Relaxed structures: TaNbS8

The amount of Se in TaNbS8 was varied, by putting it in place of one S atom in cells of 20 and 10 atoms. In each cell the atoms and the lattice relaxed.

TaNbS8 (P422), relaxed in optB88-vdW (CP2K):
{"group": "P422", "cell": {"a": 5.556, "c": 6.175}, "sites": [["Nb", "1a", 0, 0, 0], ["S", "8p", 0.1292, 0.3476, 0.2519], ["Ta", "1b", 0, 0, 0.5]]}

Se substituting for S in TaNbS8 (P422), 6.25% Se, relaxed in r2SCAN (VASP):
20
Lattice="-5.6082 5.5532 -0.001 -5.5611 -5.5061 -0.0001 5.5853 -0.024 6.1714" pbc="T T T"
Nb -5.573 0.015 1.539
Nb -0.03 -0.004 1.557
S -6.28 -1.919 3.088
S -0.696 -1.942 3.095
S -3.644 -0.675 3.103
S 1.941 -0.7 3.08
S -7.545 0.706 3.074
S -1.961 0.683 3.109
S 0.672 1.928 3.097
S -4.914 1.952 3.086
Ta -5.616 0.02 4.612
Ta 0.011 -0.009 4.631
S -0.689 -3.604 6.165
S 0.71 -1.941 6.164
S -1.884 -0.722 6.165
S 3.62 -0.713 6.164
S 1.954 0.677 6.164
Se -3.596 0.821 6.168
S -0.662 1.922 6.165
S 0.684 3.639 6.163

Se substituting for S in TaNbS8 (P422), 6.25% Se, relaxed in PBEsol (Quantum ESPRESSO):
20
Lattice="-5.5434 5.4902 -0.0011 -5.4972 -5.444 -0.0001 5.521 -0.0236 6.1078" pbc="T T T"
Nb -5.508 0.012 1.525
Nb -0.031 -0.002 1.539
S 1.907 -0.713 3.042
S -7.447 0.72 3.036
S -6.231 -1.888 3.056
S -0.711 -1.911 3.06
S -3.613 -0.69 3.073
S -1.928 0.698 3.079
S -4.835 1.921 3.052
S 0.686 1.898 3.063
Ta -5.552 0.021 4.566
Ta 0.011 -0.011 4.581
S -0.708 -3.571 6.103
S 0.724 -1.916 6.102
S -1.859 -0.74 6.103
S 3.588 -0.727 6.103
S 1.921 0.689 6.102
Se -3.551 0.839 6.106
S -0.674 1.891 6.104
S 0.701 3.61 6.101

Se substituting for S in TaNbS8 (P422), 6.25% Se, relaxed in optB88-vdW (CP2K):
20
Lattice="-5.6367 5.578 -0.0014 -5.5875 -5.529 0 5.6129 -0.0253 6.1853" pbc="T T T"
Nb -5.6 0.013 1.542
Nb -0.031 -0.003 1.558
S -6.337 -1.917 3.102
S -0.725 -1.941 3.105
S -3.672 -0.703 3.116
S 1.939 -0.728 3.092
S -7.573 0.734 3.085
S -1.961 0.71 3.122
S 0.697 1.926 3.111
S -4.915 1.952 3.096
Ta -5.644 0.022 4.623
Ta 0.011 -0.011 4.642
S -0.722 -3.63 6.173
S 0.736 -1.945 6.172
S -1.89 -0.751 6.174
S 3.648 -0.743 6.172
S 1.953 0.702 6.172
Se -3.608 0.859 6.178
S -0.684 1.92 6.174
S 0.717 3.671 6.17

Se substituting for S in TaNbS8 (P422), 12.5% Se, relaxed in r2SCAN (VASP):
10
Lattice="5.6428 -0.0459 0.0008 -0.0459 5.5316 -0.0008 0.0009 -0.0008 6.1957" pbc="T T T"
Nb 5.578 5.473 1.558
S 3.658 0.626 3.105
S 0.648 1.919 3.105
S 4.897 3.539 3.104
S 1.897 4.827 3.104
Ta 5.576 5.473 4.636
Se 2.003 0.783 6.193
S 4.961 1.863 6.191
S 0.683 3.64 6.186
S 3.687 4.765 6.189

Se substituting for S in TaNbS8 (P422), 12.5% Se, relaxed in PBEsol (Quantum ESPRESSO):
10
Lattice="5.5776 -0.0449 0.001 -0.0449 5.4682 -0.0008 0.0012 -0.0009 6.1304" pbc="T T T"
Nb 5.513 5.41 1.542
S 3.629 0.641 3.071
S 0.663 1.89 3.069
S 4.817 3.508 3.07
S 1.861 4.751 3.069
Ta 5.512 5.41 4.588
Se 1.983 0.798 6.129
S 4.88 1.836 6.128
S 0.7 3.604 6.123
S 3.647 4.685 6.126

Se substituting for S in TaNbS8 (P422), 12.5% Se, relaxed in optB88-vdW (CP2K):
10
Lattice="5.6736 -0.047 0.0012 -0.047 5.555 -0.0012 0.0014 -0.0014 6.2106" pbc="T T T"
Nb 5.607 5.494 1.563
S 3.689 0.65 3.118
S 0.673 1.917 3.117
S 4.896 3.563 3.117
S 1.893 4.821 3.116
Ta 5.604 5.494 4.646
Se 2.019 0.815 6.204
S 4.966 1.859 6.2
S 0.713 3.668 6.195
S 3.71 4.757 6.199
